Relaxed structures: In2Al3As4Sb

Films of In2Al3As4Sb with (11-20) faces were cut to different thicknesses. Each has the bulk's composition, and bare surfaces. Indices refer to the conventional cell of the ordered crystal (R3m). The in-plane lattice was held at the bulk's, and all atoms relaxed.

The (11-20) surface of In2Al3As4Sb (R3m), 4.3 Å film, relaxed in PBE (VASP):
20
Lattice="17.5118 0 0 -1.0333 7.295 0 0 0 15.1269" pbc="T T F"
Sb 5.078 7.149 6.061
As 9.036 2.801 6.157
As 1.723 3.992 6.17
As 16.34 1.201 6.438
As 12.329 5.762 6.406
Al 6.937 2.126 7.248
In 2.604 6.271 7.209
Al -0.395 3.392 7.257
In 9.951 5.006 7.314
Al 14.153 0.598 7.358
In 10.468 1.359 7.813
Al 13.637 4.245 7.769
In 3.121 2.624 7.918
Al 6.42 5.774 7.879
Al -0.912 7.04 7.87
As 12.845 2.114 8.72
As 15.823 4.849 8.689
As 2.239 0.344 8.957
As 8.519 6.448 8.97
Sb 5.595 3.502 9.066

The (11-20) surface of In2Al3As4Sb (R3m), 6.4 Å film, relaxed in PBE (VASP):
30
Lattice="17.5118 0 0 -1.0333 7.295 0 0 0 17.2538" pbc="T T F"
Sb 5.272 6.904 6.117
As 9.303 2.524 6.18
As 1.788 3.873 6.177
As 16.449 1.098 6.415
As 12.584 5.556 6.404
In 10.028 4.982 6.843
In 2.546 6.342 6.785
Al 6.991 2.078 6.858
Al -0.467 3.424 7.009
Al 14.149 0.582 7.062
Al 17.229 0.153 8.627
As 2.205 0.419 8.627
In 10.173 1.681 8.627
As 12.871 2.056 8.627
In 2.677 3.055 8.627
Sb 5.557 3.498 8.627
Al 13.329 4.601 8.627
As 15.831 4.893 8.627
Al 6.078 6.162 8.627
As 8.577 6.36 8.627
Al 14.149 0.582 10.192
Al -0.467 3.424 10.245
Al 6.991 2.078 10.396
In 10.028 4.982 10.411
In 2.546 6.342 10.469
As 16.449 1.098 10.839
As 12.584 5.556 10.85
As 9.303 2.524 11.074
As 1.788 3.873 11.077
Sb 5.272 6.904 11.137

The (11-20) surface of In2Al3As4Sb (R3m), 8.5 Å film, relaxed in PBE (VASP):
40
Lattice="17.5118 0 0 -1.0333 7.295 0 0 0 19.3808" pbc="T T F"
Sb 5.262 6.905 6.001
As 9.321 2.541 6.1
As 1.747 3.88 6.125
As 16.45 1.098 6.476
As 12.593 5.563 6.455
Al 7.056 2.011 6.893
In 2.6 6.276 6.883
In 10.068 4.93 6.978
Al -0.431 3.394 7.146
Al 14.196 0.543 7.237
In 10.244 1.604 8.445
In 2.811 2.954 8.413
Al 6.153 6.046 8.408
Al 17.322 0.072 8.568
Al 13.369 4.531 8.583
As 2.278 0.359 8.693
As 12.905 2.015 8.723
Sb 5.64 3.416 8.661
As 15.857 4.845 8.725
As 8.613 6.318 8.686
As 16.374 1.198 10.656
As 9.13 2.671 10.695
As 1.761 4.006 10.688
As 12.389 5.663 10.658
Sb 5.123 7.063 10.72
Al 13.885 0.883 10.797
Al 16.806 3.719 10.813
In 9.728 5.252 10.936
Al 6.67 2.398 10.972
In 2.295 6.602 10.968
Al 13.68 4.19 12.144
Al -0.947 7.042 12.234
In 10.585 1.283 12.403
In 3.117 2.629 12.498
Al 6.539 5.658 12.487
As 13.109 1.915 12.926
As 15.934 4.746 12.905
As 2.264 0.233 13.256
As 8.805 6.188 13.281
Sb 5.779 3.258 13.379
